Relaxed structures: InGa5AlSb7

In InGa5AlSb7, every Sb atom was replaced by P or As. Each began in the structure of InGa5AlSb7, and the atoms and the lattice relaxed within its symmetry.

InGa5AlSb7 (R3m), relaxed in r2SCAN:
{"group": "R3m", "cell": {"a": 4.383, "c": 75.254}, "sites": [["Al", "3a", 0, 0, 0.4267], ["Ga", "3a", 0, 0, 0.286], ["Ga", "3a", 0, 0, 0.5726], ["Ga", "3a", 0, 0, 0.713], ["Ga", "3a", 0, 0, 0.8591], ["Ga", "3a", 0, 0, 0.9995], ["In", "3a", 0, 0, 0.1434], ["Sb", "3a", 0, 0, 0.0348], ["Sb", "3a", 0, 0, 0.1809], ["Sb", "3a", 0, 0, 0.3214], ["Sb", "3a", 0, 0, 0.462], ["Sb", "3a", 0, 0, 0.6079], ["Sb", "3a", 0, 0, 0.7484], ["Sb", "3a", 0, 0, 0.8944]]}

InGa5AlSb7 (R3m), relaxed in PBEsol:
{"group": "R3m", "cell": {"a": 4.367, "c": 74.941}, "sites": [["Al", "3a", 0, 0, 0.5733], ["Ga", "3a", 0, 0, 0.0005], ["Ga", "3a", 0, 0, 0.141], ["Ga", "3a", 0, 0, 0.287], ["Ga", "3a", 0, 0, 0.4275], ["Ga", "3a", 0, 0, 0.714], ["In", "3a", 0, 0, 0.8566], ["Sb", "3a", 0, 0, 0.1056], ["Sb", "3a", 0, 0, 0.2516], ["Sb", "3a", 0, 0, 0.3921], ["Sb", "3a", 0, 0, 0.5379], ["Sb", "3a", 0, 0, 0.6786], ["Sb", "3a", 0, 0, 0.8191], ["Sb", "3a", 0, 0, 0.9652]]}

InGa5AlP7 (R3m), relaxed in PBEsol:
{"group": "R3m", "cell": {"a": 3.891, "c": 66.898}, "sites": [["Al", "3a", 0, 0, 0.4263], ["Ga", "3a", 0, 0, 0.2861], ["Ga", "3a", 0, 0, 0.5728], ["Ga", "3a", 0, 0, 0.7129], ["Ga", "3a", 0, 0, 0.8594], ["Ga", "3a", 0, 0, 0.9995], ["In", "3a", 0, 0, 0.1434], ["P", "3a", 0, 0, 0.0347], ["P", "3a", 0, 0, 0.1813], ["P", "3a", 0, 0, 0.3213], ["P", "3a", 0, 0, 0.4615], ["P", "3a", 0, 0, 0.608], ["P", "3a", 0, 0, 0.7482], ["P", "3a", 0, 0, 0.8946]]}

InGa5AlAs7 (R3m), relaxed in PBEsol:
{"group": "R3m", "cell": {"a": 4.045, "c": 69.483}, "sites": [["Al", "3a", 0, 0, 0.4265], ["As", "3a", 0, 0, 0.0348], ["As", "3a", 0, 0, 0.181], ["As", "3a", 0, 0, 0.3214], ["As", "3a", 0, 0, 0.4616], ["As", "3a", 0, 0, 0.608], ["As", "3a", 0, 0, 0.7484], ["As", "3a", 0, 0, 0.8945], ["Ga", "3a", 0, 0, 0.2861], ["Ga", "3a", 0, 0, 0.5727], ["Ga", "3a", 0, 0, 0.713], ["Ga", "3a", 0, 0, 0.8592], ["Ga", "3a", 0, 0, 0.9996], ["In", "3a", 0, 0, 0.1433]]}
